Relaxed structures: Ag2Sb2S3Te3

In Ag2Sb2S3Te3, every Sb atom was replaced by As or Bi. Each began in the structure of Ag2Sb2S3Te3, and the atoms and the lattice relaxed within its symmetry.

Ag2Sb2S3Te3 (Cm), unstable to distortion according to a learned potential, relaxed in PBE (GPAW):
{"group": "Cm", "cell": {"a": 10.302, "b": 8.257, "c": 8.071, "beta": 119.86}, "sites": [["Ag", "4b", 0.4954, 0.2364, 0.9314], ["S", "2a", 0.3073, 0, 0.7735], ["S", "4b", 0.4951, 0.2094, 0.5404], ["Sb", "2a", 0.1933, 0.5, 0.6243], ["Sb", "2a", 0.297, 0, 0.4226], ["Te", "2a", 0.1779, 0.5, 0.2092], ["Te", "2a", 0.1843, 0, 0.9855], ["Te", "2a", 0.3593, 0.5, 0.0414]]}

Ag2As2S3Te3 (Cm), unstable to distortion according to a learned potential, relaxed in PBE (GPAW):
{"group": "Cm", "cell": {"a": 10.934, "b": 8.275, "c": 8.482, "beta": 126.65}, "sites": [["Ag", "4b", 0.0066, 0.2637, 0.9327], ["As", "2a", 0.1664, 0.5, 0.6298], ["As", "2a", 0.307, 0, 0.4378], ["S", "2a", 0.194, 0.5, 0.1181], ["S", "4b", 0.4933, 0.1977, 0.5664], ["Te", "2a", 0.1939, 0, 0.0319], ["Te", "2a", 0.2747, 0, 0.7567], ["Te", "2a", 0.3641, 0.5, 0.0274]]}

Ag2Bi2S3Te3 (Cm), unstable to distortion according to a learned potential, relaxed in PBE (GPAW):
{"group": "Cm", "cell": {"a": 10.301, "b": 8.325, "c": 8.108, "beta": 117.14}, "sites": [["Ag", "4b", 0.4971, 0.2333, 0.9121], ["Bi", "2a", 0.1999, 0.5, 0.6213], ["Bi", "2a", 0.2909, 0, 0.4311], ["S", "2a", 0.3086, 0, 0.7882], ["S", "4b", 0.4957, 0.215, 0.556], ["Te", "2a", 0.1681, 0.5, 0.1904], ["Te", "2a", 0.179, 0, 0.9887], ["Te", "2a", 0.3678, 0.5, 0.0442]]}

Ag2As2S3Te3 (Cm), held on the lattice of Ag2Sb2S3Te3, relaxed in PBE (GPAW):
{"group": "Cm", "cell": {"a": 10.309, "b": 8.26, "c": 8.07, "beta": 119.85}, "sites": [["Ag", "4b", 0.0049, 0.2636, 0.031], ["As", "2a", 0.1693, 0.5, 0.5764], ["As", "2a", 0.3074, 0, 0.3677], ["S", "2a", 0.3333, 0, 0.8455], ["S", "4b", 0.4886, 0.1979, 0.4688], ["Te", "2a", 0.1635, 0, 0.9723], ["Te", "2a", 0.2192, 0.5, 0.2566], ["Te", "2a", 0.3202, 0.5, 0.982]]}
